Computed properties of Pd6CuAs (I4/mmm)

The starting structure is a calculated one from the Alexandria database (agm005794770).

Method
Our DFT code relaxed the cell in r2SCAN, with our DFT code's soft PAW datasets, plane waves to 500 eV, Gaussian smearing of 0.1 eV. That geometry also served for the hybrid HSE06 (our DFT code). A copy was also relaxed with PBEsol (our DFT code) and the machine-learned potential PET-MAD-S 1.6.

Computing times, on virtual CPUs of a shared AMD EPYC server
Method | k-points | One run
r2SCAN (our DFT code) | 10×10×10 | 97 s on 1 CPU
r2SCAN (VASP) | 10×10×10 | not given
PBEsol (our DFT code) | 10×10×10 | 69 s on 1 CPU
r2SCAN+rVV10 (our DFT code) | 10×10×10 | 75 s on 1 CPU
HSE06 (our DFT code) | 10×10×10 | 1.8 min on 16 CPUs
PET-MAD-S 1.6 | n/a | under 1 s on 1 CPU
PBEsol+DMFT (w2dynamics) | 8×8×8 | not given
One run is the wall time to compute the 8-atom cell from scratch, at fixed geometry with those k-points, plus any analysis of its bands, orbitals and charges, which differs between methods. DMFT's k-points and times are for primitive cells, which can have fewer atoms, and one run covers its bands and all the iterations of its loop.

HSE06 tends to make a metal's bands too wide and its moments too large, so a GGA is often nearer to measurement. The density of states is a broadened average over interpolated bands, and can be 20% or more from the value at the Fermi level itself.

Structure
The crystal is tetragonal, I4/mmm (No. 139), with a = 4.101 Å, c = 13.788 Å. Its sites are Cu 2a (0, 0, 0); As 2b (0, 0, 1/2); Pd 4e (0, 0, 0.2513), 8g (0, 1/2, 0.1128).

Properties
Property | Method and value
Formation energy (eV/atom) | r2SCAN gives −0.188, PBEsol gives −0.189, PET-MAD-S 1.6 gives −0.178
Volume per atom (Å³) | r2SCAN gives 14.49, PBEsol gives 14.16, PET-MAD-S 1.6 gives 14.41
Bulk modulus (GPa) | PBEsol gives 190, PET-MAD-S 1.6 gives 161
Density of states at E_F (states/eV per atom) | r2SCAN gives 0.56, HSE06 gives 0.40, PBEsol gives 0.59
Shear modulus (GPa) | PBEsol gives 49, PET-MAD-S 1.6 gives 44
Debye temperature from elasticity (K) | PBEsol gives 288, PET-MAD-S 1.6 gives 275
Highest phonon at Γ (cm⁻¹) | PBEsol gives 232, PET-MAD-S 1.6 gives 225

It has no band gap in r2SCAN, and the states at the Fermi level are mainly Pd d. It has none in HSE06 either. Dynamical mean-field theory (PBEsol+DMFT in w2dynamics; U = 5.1 eV and J = 0.7 eV on Pd d; a static U of 2 eV on As p) describes the paramagnet at 600 K. Such results depend on U and J, and some true Mott insulators stay metals. The paramagnet is a Fermi liquid. It has a mass enhancement of 1.1 and no large unscreened d moment.

Stability
At 0 K, PBEsol finds no imaginary vibration at the zone centre.